Relaxed structures: NbC

In NbC, every Nb atom was replaced by Zr, Hf or Ta. Each began in the structure of NbC, and the atoms and the lattice relaxed within its symmetry.

NbC (Fm-3m), relaxed in r2SCAN (VASP):
{"group": "Fm-3m", "cell": {"a": 4.508}, "sites": [["C", "4a", 0, 0, 0], ["Nb", "4b", 0, 0, 0.5]]}

NbC (Fm-3m), relaxed in optB88-vdW (CP2K):
{"group": "Fm-3m", "cell": {"a": 4.508}, "sites": [["C", "4a", 0, 0, 0], ["Nb", "4b", 0, 0, 0.5]]}

ZrC (Fm-3m), held on the lattice of NbC, relaxed in PBEsol (VASP):
{"group": "Fm-3m", "cell": {"a": 4.448}, "sites": [["C", "4a", 0, 0, 0], ["Zr", "4b", 0, 0, 0.5]]}
